Computed properties of WTi3Te8 (Imm2)

WTi3Te8 was derived from WMo3Te8 (Imm2; itself made from MoTe2 by substitution) by replacing Mo by Ti.

rev-vdW-DF2: plane-wave DFT (VASP), gave the structure

Computing times, on virtual CPUs of a shared server
Method | k-points | One run
rev-vdW-DF2 (VASP) | 9×9×9 | 3.2 min on 16 CPUs
One run is the wall time to compute the 12-atom cell from scratch, at fixed geometry with those k-points, plus any analysis of its bands, orbitals and charges, which differs between methods.

The density of states is a broadened average over interpolated bands, and can be 20% or more from the value at the Fermi level itself.

The crystal is orthorhombic (Imm2). Its primitive cell in POSCAR format:
WTi3Te8
1.0
0 0 -3.663
6.3913 0 0
3.1956 -13.6843 1.8315
Ti Te W
3 8 1
Direct
0 0.3173 0
0.2501 0.4163 0.5001
0.7499 0.9164 0.4999
0.1847 0.1501 0.3695
0.9365 0.733 0.873
0.0635 0.606 0.127
0.3155 0.0184 0.6311
0.6845 0.6495 0.3689
0.4332 0.2322 0.8664
0.5668 0.0986 0.1336
0.8153 0.5196 0.6305
0.5 0.8426 0

Property | rev-vdW-DF2
Formation energy (eV/atom) | −0.438
Volume per atom (Å³) | 26.70
Density of states within 0.4 eV of E_F (states/eV per atom) | 0.71

It has no band gap in rev-vdW-DF2, and the states at the Fermi level are mainly Ti d, Te p and W d. Local-orbital optB88-vdW in the program CP2K disagrees on the volume per atom, giving 28.59 Å³.